Ta6PbSn (Pm-3)

This crystal was modelled from Nb6PbSn (Pm-3; itself made from Nb3Sn by substitution) by replacing Nb by Ta.

Method
We optimised the atoms and lattice with plane-wave PBE in VASP, keeping the symmetry. For comparison we relaxed it with the machine-learned potential PET-OMAD-S.

Computing times, on virtual CPUs of a shared server
Method | k-points | One run
PBE (VASP) | 7×7×7 | 97 s on 1 CPU
SCAN (VASP) | 7×7×7 | 7.1 min on 1 CPU
PET-OMAD-S | n/a | under 1 s on 1 CPU
One run is the wall time to compute the 8-atom cell from scratch, at fixed geometry with those k-points, plus any analysis of its bands, orbitals and charges, which differs between methods.

The density of states is a broadened average over interpolated bands, and can be 20% or more from the value at the Fermi level itself.

Structure
Cubic, Pm-3 (No. 200), with a = 5.348 Å
Ta 6g (0, 0.248, 1/2)
Sn 1a (0, 0, 0)
Pb 1b (1/2, 1/2, 1/2)

Properties
Property | Method and value
Formation energy (eV/atom) | PBE gives 0.134, PET-OMAD-S gives 0.078
Volume per atom (Å³) | PBE gives 19.12, PET-OMAD-S gives 18.38
Bulk modulus (GPa) | PET-OMAD-S gives 177
Density of states at E_F (states/eV per atom) | PBE gives 1.12

It has no band gap in PBE, and the states at the Fermi level are mainly Ta d.

Stability
At 0 K, PET-OMAD-S finds no imaginary vibration in a supercell of 64 atoms. In PBE it is unstable against its elements.